Monoclinic InGaAl4Sb2As4 from first principles

This crystal was built from GaAl2PAs2 (Immm; itself made from AlAs by substitution) by replacing 50% of the Ga by In in an ordered pattern, then replacing P by Sb.

How was it computed?
r2SCAN: meta-GGA DFT (VASP), gave the structure
HSE06: hybrid DFT (VASP), at the r2SCAN geometry
PET-OMat-S: machine-learned potential, relaxed for itself

Computing times, on virtual CPUs of a shared Intel Xeon server
Method | k-points | One run
r2SCAN (VASP) | 6×6×6 | 3.7 min on 8 CPUs
mBEEF (VASP) | 6×6×6 | 7.1 min on 4 CPUs
HSE06 (VASP) | 6×6×6 | 82 min on 16 CPUs
PET-OMat-S | n/a | under 1 s on 1 CPU
One run is the wall time to compute the 12-atom cell from scratch, at fixed geometry with those k-points, plus any analysis of its bands, orbitals and charges, which differs between methods. HSE06 (VASP) takes its exact exchange from every second k-point along each axis.

A machine-learned potential finds that this structure, once disturbed, distorts and gains at least 65 meV per atom. HSE06 tends to make a metal's bands too wide and its moments too large, so a GGA is often nearer to measurement. The density of states is a broadened average over interpolated bands, and can be 20% or more from the value at the Fermi level itself.

Where are the atoms?
data_InGaAl4Sb2As4
_symmetry_space_group_name_H-M 'C2/m'
_symmetry_Int_Tables_number 12
_cell_length_a 6.685
_cell_length_b 12.143
_cell_length_c 6.7
_cell_angle_alpha 90
_cell_angle_beta 111.34
_cell_angle_gamma 90
loop_
_atom_site_label
_atom_site_fract_x
_atom_site_fract_y
_atom_site_fract_z
Al1 0 0.3095 0.5
Al2 0 0.1859 0
Sb1 0.2549 0 0.239
In1 0 0 0.5
Ga1 0 0.5 0
As1 0.2425 0.327 0.2478

What does the calculation predict?
Formation energy (eV/atom): r2SCAN gives −0.103, PET-OMat-S gives −0.050
Volume per atom (Å³): r2SCAN gives 21.11, PET-OMat-S gives 21.70
Bulk modulus (GPa): PET-OMat-S gives 59
Density of states within 0.4 eV of E_F (states/eV per atom): r2SCAN gives 0.39, HSE06 gives 0.34

It has no band gap in r2SCAN, and the states at the Fermi level are mainly As p and Sb p. It has none in HSE06 either.

What is known of its stability?
At 0 K, PET-OMat-S finds it unstable, with imaginary vibration at the zone centre (down to 50i cm⁻¹).